Relaxed structures: CrSb2

Films of CrSb2 with (101) faces were cut to different thicknesses. Each has the bulk's composition, and bare surfaces. The in-plane lattice was held at the bulk's, and all atoms relaxed.

CrSb2 (I4/mcm), spin-polarized, relaxed in PBE (GPAW):
{"group": "I4/mcm", "cell": {"a": 6.517, "c": 5.752}, "sites": [["Cr", "4a", 0, 0, 0.25], ["Sb", "8h", 0.1591, 0.3409, 0]]}

The (101) surface of CrSb2 (I4/mcm), 10.8 Å film, spin-polarized, relaxed in PBE (GPAW):
15
Lattice="5.4321 0 0 -1.5225 5.2144 0 0 0 22.4086" pbc="T T F"
Sb 2.211 1.198 6.575
Cr 0.812 3.555 7.074
Sb 3.503 4.051 7.127
Sb -0.434 1.561 8.52
Cr 2.293 2.369 9.15
Sb 0.834 4.803 9.478
Sb 3.786 4.004 10.826
Cr 3.802 1.214 11.204
Sb 1.053 1.98 11.583
Sb 1.125 4.585 12.931
Cr 5.334 0.089 13.258
Sb 3.801 2.459 13.889
Sb 1.177 1.722 15.282
Cr -0.067 4.214 15.334
Sb 2.71 4.896 15.833
